Relaxed structures: In2PAs

The amount of Ge in In2PAs was varied, by putting it in place of one In atom (next to 1 As and 3 P) in cells of 36, 16 and 8 atoms. In each cell the atoms and the lattice relaxed.

Ge substituting for In (next to 1 As and 3 P) in In2PAs (P3m1), 5.56% Ge, spin-polarized, relaxed in PBEsol (VASP):
{"group": "R3m", "cell": {"a": 12.682, "c": 20.676}, "sites": [["As", "3a", 0, 0, 0.0421], ["As", "3a", 0, 0, 0.3762], ["As", "3a", 0, 0, 0.7147], ["As", "18c", 0.0018, 0.335, 0.7081], ["Ge", "3a", 0, 0, 0.8364], ["In", "3a", 0, 0, 0.1693], ["In", "3a", 0, 0, 0.5033], ["In", "9b", 0.2198, 0.1099, 0.9955], ["In", "9b", 0.2216, 0.1108, 0.3313], ["In", "9b", 0.2221, 0.4441, 0.3332], ["In", "18c", 0.001, 0.3336, 0.8357], ["P", "9b", 0.2126, 0.1063, 0.871], ["P", "9b", 0.2215, 0.1108, 0.5426], ["P", "9b", 0.2218, 0.1109, 0.2081]]}

Ge substituting for In (next to 1 As and 3 P) in In2PAs (P3m1), 12.5% Ge, relaxed in PBEsol (VASP):
16
Lattice="-4.2234 -0.0014 -6.8319 4.2234 -0.0014 -6.8319 4.2234 -7.3138 -0.0015" pbc="T T T"
P 2.16 -6.136 -11.053
P 0 -2.377 -10.996
Ge 4.223 -7.312 -10.362
In 2.131 -3.663 -10.303
As 4.223 -7.299 -7.821
As 2.138 -3.66 -7.674
In 0 -2.428 -6.854
In 2.118 -6.106 -6.786
In 6.329 -6.106 -6.786
In 4.223 -2.427 -6.715
P 0 -2.426 -4.302
P 2.063 -6.134 -4.221
In 2.093 -3.661 -3.471
In 0 -0.006 -3.461
As 2.086 -3.659 -0.842
As 0 -0.007 -0.843

Ge substituting for In (next to 1 As and 3 P) in In2PAs (P3m1), 25% Ge, relaxed in PBEsol (VASP):
8
Lattice="4.2331 0 0 -2.1166 3.666 0 0 0 13.3082" pbc="T T T"
In 2.117 1.222 0.168
P 2.117 1.222 2.73
Ge 0 0 3.185
As 0 0 5.661
In 2.117 1.222 6.561
P 2.117 1.222 9.113
In 0 0 9.926
As 0 0 12.562
